Relaxed structures: Au4In3Sn

The amount of Ag in Au4In3Sn was varied, by putting it in place of one Au atom (next to 2 Au, 3 In and 4 Sn) in cells of 32, 16 and 8 atoms. In each cell the atoms and the lattice relaxed.

Au4In3Sn (Pmm2), relaxed in PBE (Quantum ESPRESSO):
{"group": "Pmm2", "cell": {"a": 3.817, "b": 4.309, "c": 10.762}, "sites": [["Au", "1a", 0, 0, 0.4074], ["Au", "1b", 0, 0.5, 0.5923], ["Au", "1c", 0.5, 0, 0.9096], ["Au", "1d", 0.5, 0.5, 0.0914], ["In", "1a", 0, 0, 0.1421], ["In", "1b", 0, 0.5, 0.8558], ["In", "1c", 0.5, 0, 0.6457], ["Sn", "1d", 0.5, 0.5, 0.3556]]}

Au4In3Sn (Pmm2), relaxed in SCAN (VASP):
{"group": "Pmm2", "cell": {"a": 3.779, "b": 4.132, "c": 10.594}, "sites": [["Au", "1a", 0, 0, 0.4039], ["Au", "1b", 0, 0.5, 0.5956], ["Au", "1c", 0.5, 0, 0.9074], ["Au", "1d", 0.5, 0.5, 0.0948], ["In", "1a", 0, 0, 0.1419], ["In", "1b", 0, 0.5, 0.8574], ["In", "1c", 0.5, 0, 0.6437], ["Sn", "1d", 0.5, 0.5, 0.3553]]}

Au4In3Sn (Pmm2), relaxed in revPBE (SIESTA) (doubtful: it relaxed to a cell whose proportions differ from the given one's by over 8%):
{"group": "Pmm2", "cell": {"a": 3.704, "b": 4.536, "c": 10.83}, "sites": [["Au", "1a", 0, 0, 0.4113], ["Au", "1b", 0, 0.5, 0.5899], ["Au", "1c", 0.5, 0, 0.9123], ["Au", "1d", 0.5, 0.5, 0.087], ["In", "1a", 0, 0, 0.1456], ["In", "1b", 0, 0.5, 0.8541], ["In", "1c", 0.5, 0, 0.6465], ["Sn", "1d", 0.5, 0.5, 0.3534]]}

Ag substituting for Au (next to 2 Au, 3 In and 4 Sn) in Au4In3Sn (Pmm2), 6.25% Ag, relaxed in PBE (Quantum ESPRESSO):
{"group": "Fmm2", "cell": {"a": 8.753, "b": 15.041, "c": 21.483}, "sites": [["Ag", "4a", 0, 0, 0.7932], ["Au", "4a", 0, 0, 0.2962], ["Au", "8b", 0.25, 0.25, 0.2039], ["Au", "8c", 0, 0.1238, 0.0441], ["Au", "8c", 0, 0.1245, 0.5449], ["Au", "8c", 0, 0.248, 0.796], ["Au", "8d", 0.2499, 0, 0.7048], ["Au", "16e", 0.2492, 0.1255, 0.4552], ["In", "4a", 0, 0, 0.4294], ["In", "4a", 0, 0, 0.9275], ["In", "8b", 0.25, 0.25, 0.0724], ["In", "8c", 0, 0.125, 0.6766], ["In", "8c", 0, 0.1253, 0.1766], ["In", "8c", 0, 0.2494, 0.9291], ["In", "8d", 0.2499, 0, 0.0728], ["Sn", "16e", 0.2461, 0.126, 0.3226]]}

Ag substituting for Au (next to 2 Au, 3 In and 4 Sn) in Au4In3Sn (Pmm2), 6.25% Ag, relaxed in revPBE (SIESTA):
{"group": "Fmm2", "cell": {"a": 9.064, "b": 14.826, "c": 21.72}, "sites": [["Ag", "4a", 0, 0, 0.2076], ["Au", "4a", 0, 0, 0.7059], ["Au", "8b", 0.25, 0.25, 0.2951], ["Au", "8c", 0, 0.124, 0.9565], ["Au", "8c", 0, 0.1248, 0.4563], ["Au", "8c", 0, 0.2481, 0.2058], ["Au", "8d", 0.2486, 0, 0.2941], ["Au", "16e", 0.2494, 0.1254, 0.5431], ["In", "4a", 0, 0, 0.0735], ["In", "4a", 0, 0, 0.5725], ["In", "8b", 0.25, 0.25, 0.4269], ["In", "8c", 0, 0.125, 0.8234], ["In", "8c", 0, 0.1253, 0.3242], ["In", "8c", 0, 0.2494, 0.0724], ["In", "8d", 0.2499, 0, 0.9265], ["Sn", "16e", 0.2465, 0.1258, 0.6764]]}

Ag substituting for Au (next to 2 Au, 3 In and 4 Sn) in Au4In3Sn (Pmm2), 12.5% Ag, relaxed in PBE (Quantum ESPRESSO):
16
Lattice="0 3.7305 4.445 0 3.7305 -4.445 -10.6513 -3.7305 0" pbc="T T T"
In -9.098 0 -2.224
Au -6.286 0 -2.212
Sn -3.777 1.865 -2.223
Au -0.928 1.865 -2.223
Au -9.703 -1.867 0
In -6.886 -1.872 0
Ag -4.417 0 0
In -1.546 0 0
Au -9.703 1.867 0
In -6.886 1.872 0
Au -4.366 3.73 0
In -1.527 3.73 0
In -9.098 0 2.224
Au -6.286 0 2.212
Sn -3.777 1.865 2.223
Au -0.928 1.865 2.223

Ag substituting for Au (next to 2 Au, 3 In and 4 Sn) in Au4In3Sn (Pmm2), 12.5% Ag, relaxed in revPBE (SIESTA):
16
Lattice="0 3.6823 4.599 0 3.6823 -4.599 -10.7771 -3.6823 0" pbc="T T T"
In -9.192 0 -2.284
Au -6.34 0 -2.28
Sn -3.802 1.841 -2.299
Au -0.91 1.841 -2.299
Au -9.837 -1.861 0
In -6.98 -1.855 0
Ag -4.486 0 0
In -1.583 0 0
Au -9.837 1.861 0
In -6.98 1.855 0
Au -4.453 3.682 0
In -1.574 3.682 0
In -9.192 0 2.284
Au -6.34 0 2.28
Sn -3.802 1.841 2.299
Au -0.91 1.841 2.299

Ag substituting for Au (next to 2 Au, 3 In and 4 Sn) in Au4In3Sn (Pmm2), 25% Ag, relaxed in PBE (Quantum ESPRESSO):
8
Lattice="0 -3.7663 0 0 0 4.383 -10.7253 0 0" pbc="T T T"
Au -9.761 -1.883 0
In -6.944 -1.883 0
Ag -4.432 0 0
In -1.541 0 0
Sn -3.792 -1.883 2.192
Au -0.939 -1.883 2.192
In -9.167 0 2.192
Au -6.327 0 2.192

Ag substituting for Au (next to 2 Au, 3 In and 4 Sn) in Au4In3Sn (Pmm2), 25% Ag, relaxed in SCAN (VASP):
8
Lattice="0 -3.6752 0 0 0 4.2956 -10.487 0 0" pbc="T T T"
Au -9.539 -1.838 0
In -6.799 -1.838 0
Ag -4.322 0 0
In -1.471 0 0
Sn -3.701 -1.838 2.148
Au -0.939 -1.838 2.148
In -8.967 0 2.148
Au -6.211 0 2.148

Ag substituting for Au (next to 2 Au, 3 In and 4 Sn) in Au4In3Sn (Pmm2), 25% Ag, relaxed in revPBE (SIESTA):
8
Lattice="0 -3.7069 0 0 0 4.5432 -10.8547 0 0" pbc="T T T"
Au -9.904 -1.853 0
In -7.047 -1.853 0
Ag -4.508 0 0
In -1.577 0 0
Sn -3.821 -1.853 2.272
Au -0.923 -1.853 2.272
In -9.261 0 2.272
Au -6.38 0 2.272
